Relaxed structures: CaLaPdCu

In CaLaPdCu, one La atom in 8 was replaced by Sr, Ba or Lu. All runs used one cell of 32 atoms, in which the atoms and the lattice relaxed.

CaLaPdCu (F-43m), relaxed in PBEsol:
{"group": "F-43m", "cell": {"a": 7.094}, "sites": [["Ca", "4a", 0, 0, 0], ["Cu", "4c", 0.25, 0.25, 0.25], ["La", "4b", 0, 0, 0.5], ["Pd", "4d", 0.25, 0.25, 0.75]]}

CaLaPdCu (F-43m), relaxed in r2SCAN+SOC:
{"group": "F-43m", "cell": {"a": 7.185}, "sites": [["Ca", "4a", 0, 0, 0], ["Cu", "4c", 0.25, 0.25, 0.25], ["La", "4b", 0, 0, 0.5], ["Pd", "4d", 0.25, 0.25, 0.75]]}

CaLaPdCu (F-43m), relaxed in HISS:
{"group": "F-43m", "cell": {"a": 7.271}, "sites": [["Ca", "4a", 0, 0, 0], ["Cu", "4c", 0.25, 0.25, 0.25], ["La", "4b", 0, 0, 0.5], ["Pd", "4d", 0.25, 0.25, 0.75]]}

CaLaPdCu (F-43m), relaxed in HSE06:
{"group": "F-43m", "cell": {"a": 7.248}, "sites": [["Ca", "4a", 0, 0, 0], ["Cu", "4c", 0.25, 0.25, 0.25], ["La", "4b", 0, 0, 0.5], ["Pd", "4d", 0.25, 0.25, 0.75]]}

Sr substituting for La in CaLaPdCu (F-43m), 1 in 8, relaxed in r2SCAN:
{"group": "F-43m", "cell": {"a": 14.388}, "sites": [["Ca", "4a", 0, 0, 0], ["Ca", "4b", 0, 0, 0.5], ["Ca", "24g", 0.0014, 0.25, 0.75], ["Cu", "16e", 0.1207, 0.1207, 0.8793], ["Cu", "16e", 0.125, 0.125, 0.375], ["La", "4c", 0.25, 0.25, 0.25], ["La", "24f", 0, 0, 0.2501], ["Pd", "16e", 0.1202, 0.1202, 0.6202], ["Pd", "16e", 0.125, 0.125, 0.125], ["Sr", "4d", 0.25, 0.25, 0.75]]}

Sr substituting for La in CaLaPdCu (F-43m), 1 in 8, relaxed in PBEsol:
{"group": "F-43m", "cell": {"a": 14.206}, "sites": [["Ca", "4a", 0, 0, 0], ["Ca", "4b", 0, 0, 0.5], ["Ca", "24g", 0.0015, 0.25, 0.75], ["Cu", "16e", 0.1207, 0.1207, 0.8793], ["Cu", "16e", 0.1249, 0.1249, 0.3751], ["La", "4c", 0.25, 0.25, 0.25], ["La", "24f", 0, 0, 0.2501], ["Pd", "16e", 0.1201, 0.1201, 0.6201], ["Pd", "16e", 0.125, 0.125, 0.125], ["Sr", "4d", 0.25, 0.25, 0.75]]}

Sr substituting for La in CaLaPdCu (F-43m), 1 in 8, relaxed in r2SCAN+SOC:
{"group": "F-43m", "cell": {"a": 14.386}, "sites": [["Ca", "4a", 0, 0, 0], ["Ca", "4b", 0, 0, 0.5], ["Ca", "24g", 0.0014, 0.25, 0.75], ["Cu", "16e", 0.1206, 0.1206, 0.8794], ["Cu", "16e", 0.1251, 0.1251, 0.3749], ["La", "4c", 0.25, 0.25, 0.25], ["La", "24f", 0, 0, 0.2501], ["Pd", "16e", 0.1202, 0.1202, 0.6202], ["Pd", "16e", 0.125, 0.125, 0.125], ["Sr", "4d", 0.25, 0.25, 0.75]]}

Sr substituting for La in CaLaPdCu (F-43m), 1 in 8, relaxed in HISS:
{"group": "F-43m", "cell": {"a": 14.569}, "sites": [["Ca", "4a", 0, 0, 0], ["Ca", "4b", 0, 0, 0.5], ["Ca", "24g", 0.0004, 0.25, 0.75], ["Cu", "16e", 0.1209, 0.1209, 0.8791], ["Cu", "16e", 0.1249, 0.1249, 0.3751], ["La", "4c", 0.25, 0.25, 0.25], ["La", "24f", 0, 0, 0.2499], ["Pd", "16e", 0.12, 0.12, 0.62], ["Pd", "16e", 0.1249, 0.1249, 0.1249], ["Sr", "4d", 0.25, 0.25, 0.75]]}

Sr substituting for La in CaLaPdCu (F-43m), 1 in 8, relaxed in HSE06:
{"group": "F-43m", "cell": {"a": 14.52}, "sites": [["Ca", "4a", 0, 0, 0], ["Ca", "4b", 0, 0, 0.5], ["Ca", "24g", 0.0006, 0.25, 0.75], ["Cu", "16e", 0.1209, 0.1209, 0.8791], ["Cu", "16e", 0.1249, 0.1249, 0.3751], ["La", "4c", 0.25, 0.25, 0.25], ["La", "24f", 0, 0, 0.25], ["Pd", "16e", 0.1199, 0.1199, 0.6199], ["Pd", "16e", 0.1249, 0.1249, 0.1249], ["Sr", "4d", 0.25, 0.25, 0.75]]}

Ba substituting for La in CaLaPdCu (F-43m), 1 in 8, relaxed in r2SCAN:
{"group": "F-43m", "cell": {"a": 14.44}, "sites": [["Ba", "4d", 0.25, 0.25, 0.75], ["Ca", "4a", 0, 0, 0], ["Ca", "4b", 0, 0, 0.5], ["Ca", "24g", 0, 0.25, 0.75], ["Cu", "16e", 0.1184, 0.1184, 0.8816], ["Cu", "16e", 0.1248, 0.1248, 0.3752], ["La", "4c", 0.25, 0.25, 0.25], ["La", "24f", 0, 0, 0.25], ["Pd", "16e", 0.1181, 0.1181, 0.6181], ["Pd", "16e", 0.1245, 0.1245, 0.1245]]}

Ba substituting for La in CaLaPdCu (F-43m), 1 in 8, relaxed in PBEsol:
{"group": "F-43m", "cell": {"a": 14.25}, "sites": [["Ba", "4d", 0.25, 0.25, 0.75], ["Ca", "4a", 0, 0, 0], ["Ca", "4b", 0, 0, 0.5], ["Ca", "24g", 0.0005, 0.25, 0.75], ["Cu", "16e", 0.1187, 0.1187, 0.8813], ["Cu", "16e", 0.1247, 0.1247, 0.3753], ["La", "4c", 0.25, 0.25, 0.25], ["La", "24f", 0, 0, 0.25], ["Pd", "16e", 0.1184, 0.1184, 0.6184], ["Pd", "16e", 0.1246, 0.1246, 0.1246]]}

Ba substituting for La in CaLaPdCu (F-43m), 1 in 8, relaxed in r2SCAN+SOC:
{"group": "F-43m", "cell": {"a": 14.437}, "sites": [["Ba", "4d", 0.25, 0.25, 0.75], ["Ca", "4a", 0, 0, 0], ["Ca", "4b", 0, 0, 0.5], ["Ca", "24g", 0, 0.25, 0.25], ["Cu", "16e", 0.1183, 0.1183, 0.8817], ["Cu", "16e", 0.1248, 0.1248, 0.3752], ["La", "4c", 0.25, 0.25, 0.25], ["La", "24f", 0, 0, 0.25], ["Pd", "16e", 0.1181, 0.1181, 0.6181], ["Pd", "16e", 0.1245, 0.1245, 0.1245]]}

Ba substituting for La in CaLaPdCu (F-43m), 1 in 8, relaxed in HISS:
{"group": "F-43m", "cell": {"a": 14.62}, "sites": [["Ba", "4d", 0.25, 0.25, 0.75], ["Ca", "4a", 0, 0, 0], ["Ca", "4b", 0, 0, 0.5], ["Ca", "24g", 0.0009, 0.25, 0.25], ["Cu", "16e", 0.1187, 0.1187, 0.8813], ["Cu", "16e", 0.1246, 0.1246, 0.3754], ["La", "4c", 0.25, 0.25, 0.25], ["La", "24f", 0, 0, 0.2498], ["Pd", "16e", 0.1177, 0.1177, 0.6177], ["Pd", "16e", 0.1245, 0.1245, 0.1245]]}

Ba substituting for La in CaLaPdCu (F-43m), 1 in 8, relaxed in HSE06:
{"group": "F-43m", "cell": {"a": 14.569}, "sites": [["Ba", "4d", 0.25, 0.25, 0.75], ["Ca", "4a", 0, 0, 0], ["Ca", "4b", 0, 0, 0.5], ["Ca", "24g", 0.0006, 0.25, 0.25], ["Cu", "16e", 0.1187, 0.1187, 0.8813], ["Cu", "16e", 0.1246, 0.1246, 0.3754], ["La", "4c", 0.25, 0.25, 0.25], ["La", "24f", 0, 0, 0.2499], ["Pd", "16e", 0.1178, 0.1178, 0.6178], ["Pd", "16e", 0.1246, 0.1246, 0.1246]]}

Lu substituting for La in CaLaPdCu (F-43m), 1 in 8, relaxed in r2SCAN:
{"group": "F-43m", "cell": {"a": 14.295}, "sites": [["Ca", "4a", 0, 0, 0], ["Ca", "4b", 0, 0, 0.5], ["Ca", "24g", 0.0018, 0.25, 0.75], ["Cu", "16e", 0.1255, 0.1255, 0.3745], ["Cu", "16e", 0.132, 0.132, 0.868], ["La", "4c", 0.25, 0.25, 0.25], ["La", "24f", 0, 0, 0.2501], ["Lu", "4d", 0.25, 0.25, 0.75], ["Pd", "16e", 0.1258, 0.1258, 0.1258], ["Pd", "16e", 0.1315, 0.1315, 0.6315]]}

Lu substituting for La in CaLaPdCu (F-43m), 1 in 8, relaxed in PBEsol:
{"group": "F-43m", "cell": {"a": 14.118}, "sites": [["Ca", "4a", 0, 0, 0], ["Ca", "4b", 0, 0, 0.5], ["Ca", "24g", 0.0015, 0.25, 0.75], ["Cu", "16e", 0.1255, 0.1255, 0.3745], ["Cu", "16e", 0.1314, 0.1314, 0.8686], ["La", "4c", 0.25, 0.25, 0.25], ["La", "24f", 0, 0, 0.2501], ["Lu", "4d", 0.25, 0.25, 0.75], ["Pd", "16e", 0.1257, 0.1257, 0.1257], ["Pd", "16e", 0.1308, 0.1308, 0.6308]]}

Lu substituting for La in CaLaPdCu (F-43m), 1 in 8, relaxed in r2SCAN+SOC:
{"group": "F-43m", "cell": {"a": 14.291}, "sites": [["Ca", "4a", 0, 0, 0], ["Ca", "4b", 0, 0, 0.5], ["Ca", "24g", 0.0017, 0.25, 0.75], ["Cu", "16e", 0.1254, 0.1254, 0.3746], ["Cu", "16e", 0.1322, 0.1322, 0.8678], ["La", "4c", 0.25, 0.25, 0.25], ["La", "24f", 0, 0, 0.2501], ["Lu", "4d", 0.25, 0.25, 0.75], ["Pd", "16e", 0.1258, 0.1258, 0.1258], ["Pd", "16e", 0.1317, 0.1317, 0.6317]]}

Lu substituting for La in CaLaPdCu (F-43m), 1 in 8, relaxed in HISS:
{"group": "F-43m", "cell": {"a": 14.464}, "sites": [["Ca", "4a", 0, 0, 0], ["Ca", "4b", 0, 0, 0.5], ["Ca", "24g", 0.0016, 0.25, 0.75], ["Cu", "16e", 0.1255, 0.1255, 0.3745], ["Cu", "16e", 0.1312, 0.1312, 0.8688], ["La", "4c", 0.25, 0.25, 0.25], ["La", "24f", 0, 0, 0.25], ["Lu", "4d", 0.25, 0.25, 0.75], ["Pd", "16e", 0.1257, 0.1257, 0.1257], ["Pd", "16e", 0.1317, 0.1317, 0.6317]]}

Lu substituting for La in CaLaPdCu (F-43m), 1 in 8, relaxed in HSE06:
{"group": "F-43m", "cell": {"a": 14.421}, "sites": [["Ca", "4a", 0, 0, 0], ["Ca", "4b", 0, 0, 0.5], ["Ca", "24g", 0.0016, 0.25, 0.75], ["Cu", "16e", 0.1255, 0.1255, 0.3745], ["Cu", "16e", 0.1309, 0.1309, 0.8691], ["La", "4c", 0.25, 0.25, 0.25], ["La", "24f", 0, 0, 0.25], ["Lu", "4d", 0.25, 0.25, 0.75], ["Pd", "16e", 0.1257, 0.1257, 0.1257], ["Pd", "16e", 0.1311, 0.1311, 0.6311]]}
